Relaxed structures: Cd4S3Se

One point defect at a time was put into Cd4S3Se: Se vacancy; Cd vacancy (next to 4 S). The perfect cell has 32 atoms. Its lattice was held, and the atoms relaxed.

A neutral Se vacancy in Cd4S3Se (Pmm2), 32-atom cell, relaxed in r2SCAN:
{"group": "Fmm2", "cell": {"a": 16.806, "b": 16.817, "c": 11.869}, "sites": [["Cd", "8c", 0, 0.1287, 0.6237], ["Cd", "8c", 0, 0.1405, 0.1132], ["Cd", "8d", 0.0848, 0, 0.3615], ["Cd", "8d", 0.1316, 0, 0.88], ["Cd", "16e", 0.1279, 0.2467, 0.377], ["Cd", "16e", 0.2464, 0.1243, 0.6248], ["S", "8b", 0.25, 0.25, 0.249], ["S", "8c", 0, 0.2495, 0.2562], ["S", "16e", 0.1233, 0.1227, 0.4989], ["S", "16e", 0.1262, 0.1265, 0.0019], ["Se", "4a", 0, 0, 0.7548], ["Se", "8d", 0.2347, 0, 0.2592]]}

A neutral Se vacancy in Cd4S3Se (Pmm2), 32-atom cell, relaxed in PBE:
{"group": "Fmm2", "cell": {"a": 16.95, "b": 16.962, "c": 11.976}, "sites": [["Cd", "8c", 0, 0.1289, 0.6242], ["Cd", "8c", 0, 0.1452, 0.1069], ["Cd", "8d", 0.0846, 0, 0.3664], ["Cd", "8d", 0.1315, 0, 0.879], ["Cd", "16e", 0.1282, 0.2463, 0.3765], ["Cd", "16e", 0.2469, 0.1245, 0.6257], ["S", "8b", 0.25, 0.25, 0.2492], ["S", "8c", 0, 0.2491, 0.2561], ["S", "16e", 0.1237, 0.124, 0.5008], ["S", "16e", 0.1267, 0.1267, 0.0005], ["Se", "4a", 0, 0, 0.7543], ["Se", "8d", 0.2343, 0, 0.2594]]}

A neutral Cd vacancy (next to 4 S) in Cd4S3Se (Pmm2), 32-atom cell, spin-polarized, relaxed in r2SCAN:
{"group": "Fmm2", "cell": {"a": 16.806, "b": 16.817, "c": 11.869}, "sites": [["Cd", "4a", 0, 0, 0.2464], ["Cd", "8b", 0.25, 0.25, 0.2595], ["Cd", "8c", 0, 0.2478, 0.7617], ["Cd", "8d", 0.2462, 0, 0.7429], ["Cd", "16e", 0.1233, 0.1201, 0.9929], ["Cd", "16e", 0.1244, 0.1167, 0.5011], ["S", "8c", 0, 0.1218, 0.8737], ["S", "8c", 0, 0.1225, 0.3749], ["S", "8d", 0.1203, 0, 0.6309], ["S", "8d", 0.1255, 0, 0.1248], ["S", "16e", 0.2491, 0.1221, 0.375], ["Se", "16e", 0.1247, 0.2498, 0.1233]]}

A neutral Cd vacancy (next to 4 S) in Cd4S3Se (Pmm2), 32-atom cell, spin-polarized, relaxed in PBE:
{"group": "Fmm2", "cell": {"a": 16.95, "b": 16.962, "c": 11.976}, "sites": [["Cd", "4a", 0, 0, 0.2464], ["Cd", "8b", 0.25, 0.25, 0.2595], ["Cd", "8c", 0, 0.2483, 0.7625], ["Cd", "8d", 0.2467, 0, 0.7427], ["Cd", "16e", 0.1232, 0.1205, 0.9935], ["Cd", "16e", 0.1249, 0.1168, 0.5004], ["S", "8c", 0, 0.1221, 0.3752], ["S", "8c", 0, 0.1232, 0.8752], ["S", "8d", 0.1218, 0, 0.629], ["S", "8d", 0.1252, 0, 0.1245], ["S", "16e", 0.2496, 0.1222, 0.3746], ["Se", "16e", 0.1246, 0.2498, 0.6238]]}
